Computed properties of C10H6O4Te2 (P21212)

This crystal was built from C10H6O4Se2 (P21212) by replacing Se by Te.

We optimised the atoms and lattice with plane-wave HSE06+D3 in VASP, keeping the symmetry. For comparison we relaxed it with r2SCAN+D3(BJ) (our DFT code).

Computing times, on virtual CPUs of a shared Intel Xeon server
Method | k-points | One run
HSE06+D3 (VASP) | 2×2×5 | not given
r2SCAN+D3(BJ) (our DFT code) | 2×2×6 | 2.2 min on 2 CPUs
MS-B86bl (VASP) | 2×2×6 | not given
r2SCAN+D4 (our DFT code) | 2×2×6 | 92 s on 2 CPUs
DD-r2SCANH (VASP) | 1×1×3 | not given
One run is the wall time to compute the 44-atom cell from scratch, at fixed geometry with those k-points, plus any analysis of its bands, orbitals and charges, which differs between methods. One run of DD-r2SCANH (VASP) leaves out the run for its permittivity. Semilocal runs correct the energies, forces and stresses of HSE06+D3 (VASP) for a coarse k-mesh, and a single run's time leaves them out.

Spin-orbit coupling is left out of the properties listed below, though the crystal holds Te. The formation energy's elemental references include diamond-cubic C. HSE06+D3 (VASP): In tests on layered crystals, this functional mostly had a layer's own lattice within 1%, but put the layers 2 to 3% too far apart. The HSE06+D3 k-mesh is coarse, which can put its gap about 0.05 eV off.

Method | Band gap (eV) | Formation energy (eV/atom) | Volume per atom (Å³) | Harmonic-mean electron mass (m_e)
HSE06+D3 | 2.85 | n/a | 13.89 | 3.638
r2SCAN+D3(BJ) | 2.02 | −0.199 | 13.41 | 3.871

The hybrid DD-r2SCANH in the program VASP disagrees on the band gap, giving 4.04 eV. The machine-learned potential MACE-MPA-0+D3(BJ) has no result, as it relaxes the crystal to another structure.

At 0 K, rVV10 in our DFT code finds no imaginary vibration at the zone centre, though r2SCAN+D4 in our DFT code finds a vibration that is very soft or unstable.

data_C10H6O4Te2
_symmetry_space_group_name_H-M 'P21212'
_symmetry_Int_Tables_number 18
_cell_length_a 9.537
_cell_length_b 14.417
_cell_length_c 4.447
_cell_angle_alpha 90
_cell_angle_beta 90
_cell_angle_gamma 90
loop_
_atom_site_label
_atom_site_fract_x
_atom_site_fract_y
_atom_site_fract_z
H1 0.9 0.0871 0.1934
H2 0.1231 0.0533 0.5748
H3 0.2642 0.2171 0.5912
C1 0.1214 0.3575 0.2059
C2 0.0999 0.2613 0.2826
C3 0.0148 0.8698 0.2699
C4 0.0963 0.1163 0.4568
C5 0.1708 0.2012 0.4651
O1 0.2235 0.4022 0.279
O2 0.0147 0.7822 0.1638
Te1 0.4498 0.0863 0.0619